Relaxed structures: Hf3NbO8

One point defect at a time was put into Hf3NbO8: O vacancy (10-fold site); O vacancy (4-fold site). The perfect cell has 24 atoms. Its lattice was held, and the atoms relaxed.

A neutral O vacancy (10-fold site) in Hf3NbO8 (I-42m), 24-atom cell, relaxed in PBE:
23
Lattice="-2.5468 2.5468 5.2357 2.5468 -2.5468 5.2357 5.0935 5.0935 0" pbc="T T T"
Hf 5.006 5.006 0.112
O 3.668 3.668 0.952
O 1.314 1.314 1.14
Hf 2.396 0.059 2.73
Hf 0.059 2.396 2.73
O 3.832 3.832 3.605
O 3.874 1.287 4.209
O 1.287 3.874 4.209
O 1.441 -1.098 4.32
O -1.098 1.441 4.32
Nb 0.044 0.044 5.129
Hf 2.564 2.564 5.263
O 1.194 1.194 6.048
O 3.892 3.892 6.182
O 3.634 1.349 6.826
O 1.349 3.634 6.826
O 6.469 3.635 6.909
O 3.635 6.469 6.909
Hf 5.014 2.47 7.799
Hf 2.47 5.014 7.799
O 1.331 1.331 8.823
O 3.962 3.962 8.838
Nb 2.403 2.403 10.354

A neutral O vacancy (4-fold site) in Hf3NbO8 (I-42m), 24-atom cell, relaxed in PBE:
23
Lattice="-2.5468 2.5468 5.2357 2.5468 -2.5468 5.2357 5.0935 5.0935 0" pbc="T T T"
O 1.281 1.482 0.975
O 3.611 3.812 0.975
Hf -0.002 2.469 2.622
Hf 2.624 5.096 2.622
O 1.391 1.308 3.627
O 3.785 3.702 3.627
O -1.152 1.152 4.174
O 3.94 1.154 4.309
O 1.244 3.849 4.278
Nb 0.194 -0.194 5.05
Hf 2.586 2.507 5.318
Nb 0.061 5.032 5.257
O 1.106 1.24 6.214
O 3.854 3.987 6.214
O 1.337 -1.337 6.705
O 1.339 3.754 6.86
O 3.583 1.511 6.98
O -1.579 1.579 6.984
Hf 0.031 2.472 7.857
Hf 2.621 5.063 7.857
O 1.126 1.072 8.864
O 4.022 3.967 8.864
Hf -0.018 0.018 10.421
